Relaxed structures: RhNi4

Films of RhNi4 were cut with (100), (110) or (101) faces. Each has the bulk's composition, and bare surfaces. Indices refer to the conventional cell of the ordered crystal (I4/m). On the cubic axes of the simpler crystal in which Ni and Rh aren't told apart, (100) is of the type {310}, (110) is of the type {210} and (101) is of the type {531}. The in-plane lattice was held at the bulk's, and all atoms relaxed.

The (100) surface of RhNi4 (I4/m), 8.4 Å film, spin-polarized, relaxed in r2SCAN:
15
Lattice="3.5535 0 0 0 5.6405 0 0 0 20.8152" pbc="T T F"
Ni 1.777 0.459 6.651
Ni 0 4.541 7.172
Rh 1.777 2.823 7.521
Ni 0 1.11 8.128
Ni 1.777 5.076 8.733
Ni 0 3.348 9.283
Ni 1.777 1.735 9.814
Rh 0 0 10.408
Ni 1.777 3.906 11.002
Ni 0 2.292 11.532
Ni 1.777 0.564 12.083
Ni 0 4.531 12.687
Rh 1.777 2.818 13.294
Ni 0 1.1 13.643
Ni 1.777 5.182 14.164

The (100) surface of RhNi4 (I4/m), 8.4 Å film, spin-polarized, relaxed in PBEsol:
15
Lattice="3.537 0 0 0 5.6108 0 0 0 20.8152" pbc="T T F"
Ni 1.769 0.477 6.675
Ni 0 4.53 7.178
Rh 1.769 2.811 7.54
Ni 0 1.115 8.14
Ni 1.769 5.032 8.76
Ni 0 3.332 9.286
Ni 1.769 1.717 9.823
Rh 0 0 10.408
Ni 1.769 3.894 10.992
Ni 0 2.279 11.529
Ni 1.769 0.578 12.055
Ni 0 4.496 12.675
Rh 1.769 2.8 13.275
Ni 0 1.081 13.637
Ni 1.769 5.134 14.141

The (110) surface of RhNi4 (I4/m), 11.9 Å film, spin-polarized, relaxed in r2SCAN:
15
Lattice="3.5535 0 0 -1.7768 3.9885 0 0 0 24.1244" pbc="T T F"
Ni 0 0.881 6.603
Ni 1.777 2.401 7.353
Rh 0 3.972 8.002
Ni 0 1.618 8.911
Ni 1.777 3.186 9.699
Ni 1.777 0.808 10.432
Ni 0 2.382 11.251
Rh 0 0 12.062
Ni 1.777 1.607 12.874
Ni 0 3.181 13.693
Ni 0 0.802 14.426
Ni 1.777 2.37 15.213
Rh 1.777 0.017 16.123
Ni 0 1.588 16.772
Ni 1.777 3.108 17.522

The (101) surface of RhNi4 (I4/m), 9.0 Å film, spin-polarized, relaxed in r2SCAN:
15
Lattice="4.3663 0.0004 0 -0.7234 4.306 0 0 0 21.3873" pbc="T T F"
Ni 1.477 0.99 6.667
Ni 2.914 4.238 7.172
Rh 0.72 3.082 7.637
Ni 2.927 1.994 8.26
Ni 0.677 0.861 8.924
Ni 2.163 4.075 9.475
Ni -0.014 2.983 10.105
Rh 2.172 1.857 10.694
Ni -0.009 0.731 11.282
Ni 1.457 3.945 11.912
Ni 3.667 2.853 12.463
Ni 1.416 1.72 13.127
Rh 3.623 0.632 13.75
Ni 0.706 3.782 14.216
Ni 2.866 2.724 14.72

The (101) surface of RhNi4 (I4/m), 9.0 Å film, spin-polarized, relaxed in PBEsol:
15
Lattice="4.3437 0 0 -0.72 4.2836 0 0 0 21.3873" pbc="T T F"
Ni 1.472 0.975 6.684
Ni 2.904 4.197 7.203
Rh 0.719 3.058 7.66
Ni 2.918 1.968 8.275
Ni 0.681 0.864 8.934
Ni 2.155 4.052 9.493
Ni -0.018 2.968 10.103
Rh 2.16 1.847 10.694
Ni -0.005 0.727 11.284
Ni 1.445 3.926 11.895
Ni 3.639 2.83 12.454
Ni 1.403 1.726 13.112
Rh 3.602 0.637 13.727
Ni 0.696 3.781 14.184
Ni 2.848 2.719 14.704
